Relaxed structures: V3Se4

Biaxial strain was applied to V3Se4 in the (001) plane. Positive strain is tensile. The atoms and the rest of the lattice relaxed, so that the only stress is the imposed one.

V3Se4 (C2/m), spin-polarized, relaxed in PBEsol (GPAW):
{"group": "C2/m", "cell": {"a": 13.073, "b": 3.342, "c": 6.093, "beta": 115.61}, "sites": [["Se", "4i", 0.1049, 0, 0.4503], ["Se", "4i", 0.1415, 0.5, 0.9768], ["V", "2a", 0, 0, 0], ["V", "4i", 0.2442, 0.5, 0.6782]]}

V3Se4 (C2/m), -1% biaxial strain in the (001) plane, spin-polarized, relaxed in PBEsol (GPAW):
{"group": "C2/m", "cell": {"a": 12.943, "b": 3.308, "c": 6.112, "beta": 115.36}, "sites": [["Se", "4i", 0.1034, 0, 0.4479], ["Se", "4i", 0.1419, 0.5, 0.9761], ["V", "2a", 0, 0, 0], ["V", "4i", 0.2435, 0.5, 0.678]]}

V3Se4 (C2/m), +1% biaxial strain in the (001) plane, spin-polarized, relaxed in PBEsol (GPAW):
{"group": "C2/m", "cell": {"a": 13.205, "b": 3.375, "c": 6.077, "beta": 115.87}, "sites": [["Se", "4i", 0.1064, 0, 0.4526], ["Se", "4i", 0.141, 0.5, 0.9772], ["V", "2a", 0, 0, 0], ["V", "4i", 0.2448, 0.5, 0.6785]]}

V3Se4 (C2/m), +2% biaxial strain in the (001) plane, spin-polarized, relaxed in PBEsol (GPAW):
{"group": "C2/m", "cell": {"a": 13.336, "b": 3.408, "c": 6.063, "beta": 116.16}, "sites": [["Se", "4i", 0.108, 0, 0.4547], ["Se", "4i", 0.1405, 0.5, 0.9774], ["V", "2a", 0, 0, 0], ["V", "4i", 0.2454, 0.5, 0.679]]}

V3Se4 (C2/m), +2% biaxial strain in the (001) plane, other dimensions held, spin-polarized, relaxed in PBEsol (GPAW):
{"group": "C2/m", "cell": {"a": 13.336, "b": 3.408, "c": 6.117, "beta": 116.06}, "sites": [["Se", "4i", 0.1079, 0, 0.4531], ["Se", "4i", 0.141, 0.5, 0.9789], ["V", "2a", 0, 0, 0], ["V", "4i", 0.2451, 0.5, 0.6783]]}
